Relaxed structures: YCl

In a sheet of YCl, a fraction x of the Cl atoms was replaced by F. Every composition used one cell of 16 atoms with 8 of these sites, and the atoms and the in-plane lattice relaxed.

A sheet of YCl, relaxed in PBE (Quantum ESPRESSO):
16
Lattice="7.4799 0 0 -3.74 6.4778 0 0 0 19.338" pbc="T T F"
Cl 1.87 1.08 6.494
Cl 5.61 1.08 6.494
Cl 0 4.319 6.494
Cl 3.74 4.319 6.494
Y 0 2.159 8.246
Y 3.74 2.159 8.246
Y -1.87 5.398 8.246
Y 1.87 5.398 8.246
Y 0 0 11.092
Y 3.74 0 11.092
Y -1.87 3.239 11.092
Y 1.87 3.239 11.092
Cl 1.87 1.08 12.844
Cl 5.61 1.08 12.844
Cl 0 4.319 12.844
Cl 3.74 4.319 12.844

A sheet of Y8Cl7F, relaxed in PBE (Quantum ESPRESSO):
16
Lattice="7.4721 0 0 -3.7361 6.4711 0 0 0 19.2464" pbc="T T F"
Cl 5.604 1.101 6.395
Cl -0.019 4.303 6.395
Cl 3.755 4.303 6.395
F 1.868 1.079 7.158
Y 0.046 2.13 8.142
Y 3.69 2.13 8.142
Y -1.868 5.446 8.142
Y 1.868 5.393 8.197
Y -1.868 3.236 10.987
Y 1.868 3.245 11.008
Y 0.008 6.466 11.008
Y 3.728 6.466 11.008
Cl 5.604 1.097 12.744
Cl -0.016 4.305 12.744
Cl 3.752 4.305 12.744
Cl 1.868 1.079 12.766

A sheet of Y2ClF, relaxed in PBE (Quantum ESPRESSO):
16
Lattice="7.4444 0 0 -3.7222 6.389 0 0 0 18.8773" pbc="T T F"
Cl 0 4.24 6.219
Cl 3.722 4.24 6.219
F 1.861 1.19 7.02
F 5.583 1.19 7.02
Y 0 2.061 8
Y 3.722 2.061 8
Y -1.861 5.392 8.032
Y 1.861 5.392 8.032
Y 0 6.321 10.845
Y 3.722 6.321 10.845
Y -1.861 3.263 10.878
Y 1.861 3.263 10.878
F 0 4.134 11.857
F 3.722 4.134 11.857
Cl 1.861 1.084 12.658
Cl 5.583 1.084 12.658

A sheet of Y4ClF3, relaxed in PBE (Quantum ESPRESSO):
16
Lattice="7.2679 -0.0162 0 -3.648 6.286 0 0 0 18.6312" pbc="T T F"
Cl 5.566 0.966 6.08
F 1.705 1.006 6.772
F 0.126 4.107 6.785
F 3.601 4.29 6.772
Y -1.659 5.138 7.576
Y 3.657 2.069 7.764
Y 0.07 2.082 8.077
Y 1.852 5.168 8.077
Y 3.587 0.051 10.554
Y 5.369 3.138 10.554
Y 1.783 3.151 10.867
Y 7.099 0.081 11.055
F 5.313 1.112 11.846
F 1.838 0.929 11.859
F 3.734 4.213 11.859
Cl -0.127 4.253 12.551

A sheet of YF, relaxed in PBE (Quantum ESPRESSO) (doubtful: the cell's symmetry or starting geometry may have kept it from a lower structure):
16
Lattice="7.2506 0 0 -3.6253 6.2792 0 0 0 18.3851" pbc="T T F"
F 1.813 1.047 6.639
F 5.438 1.047 6.639
F 0 4.186 6.639
F 3.625 4.186 6.639
Y 0 2.093 7.769
Y 3.625 2.093 7.769
Y -1.813 5.233 7.769
Y 1.813 5.233 7.769
Y 0 0 10.616
Y 3.625 0 10.616
Y -1.813 3.14 10.616
Y 1.813 3.14 10.616
F 1.813 1.047 11.746
F 5.438 1.047 11.746
F 0 4.186 11.746
F 3.625 4.186 11.746
